Trigonal Sc4InBAs6 from first principles

Sc4InBAs6 was derived from Ga4AlBN6 (P3m1; itself made from GaN by substitution) by replacing Ga by Sc, then replacing Al by In, then replacing N by As.

Structure relaxed by r2SCAN in our DFT code. Also run on that structure: the hybrid HSE06 (our DFT code). Relaxed separately: PBEsol (our DFT code) and the machine-learned potential PET-OMat-S.

Computing times, on virtual CPUs of a shared Intel Xeon (Granite Rapids) server
Method | k-points | One run
r2SCAN (our DFT code) | 8×8×2 | 2.7 min on 2 CPUs
r2SCAN (VASP) | 8×8×2 | not given
PBEsol (our DFT code) | 8×8×2 | 2.2 min on 1 CPU
r2SCAN+rVV10 (our DFT code) | 8×8×2 | 2.3 min on 1 CPU
HSE06 (our DFT code) | 4×4×1 | 4.3 min on 2 CPUs
PET-OMat-S | n/a | under 1 s on 1 CPU
One run is the wall time to compute the 12-atom cell from scratch, at fixed geometry with those k-points, plus any analysis of its bands, orbitals and charges, which differs between methods.

An atom moved by 0.8 Å as the cell relaxed, so its bonds may not be those that it was built with. A machine-learned potential finds that this structure, once disturbed, distorts and gains at least 264 meV per atom. In PBEsol, the conduction edge lies off the points of symmetry and was only roughly located, which at times puts the electron mass 10% or more off. In PBEsol, the valence edge lies off the points of symmetry and was only roughly located, which at times puts the hole mass 10% or more off.

Trigonal, P3m1 (No. 156), with a = 4.471 Å, c = 17.044 Å
B 1b (1/3, 2/3, 0.5272)
As 1b (1/3, 2/3, 0.3302), 1a (0, 0, 0.1312), 1b (1/3, 2/3, 0.6451), 1a (0, 0, 0.4779), 1b (1/3, 2/3, 0.9617), 1a (0, 0, 0.7972)
In 1b (1/3, 2/3, 0.1731)
Sc 1a (0, 0, 0.3066), 1a (0, 0, 0.6337), 1b (1/3, 2/3, 0.8057), 1a (0, 0, 0.9603)

Sc has 5 As at 2.58 to 2.99 Å; In has 4 As at 2.68 Å.

Property | Method and value
Band gap (eV) | r2SCAN gives 0.19, HSE06 gives 0.27, PBEsol gives 0.30
Formation energy (eV/atom) | r2SCAN gives −0.627, PBEsol gives −0.443, PET-OMat-S gives −0.458
Volume per atom (Å³) | r2SCAN gives 24.59, PBEsol gives 23.58, PET-OMat-S gives 24.87
Harmonic-mean electron mass (m_e) | PBEsol gives 0.736
Harmonic-mean hole mass (m_e) | PBEsol gives 0.39

The r2SCAN gap is so narrow that the bands may be crossed or inverted.

At 0 K, PET-OMat-S finds it unstable, with imaginary vibration at the zone centre (down to 95i cm⁻¹).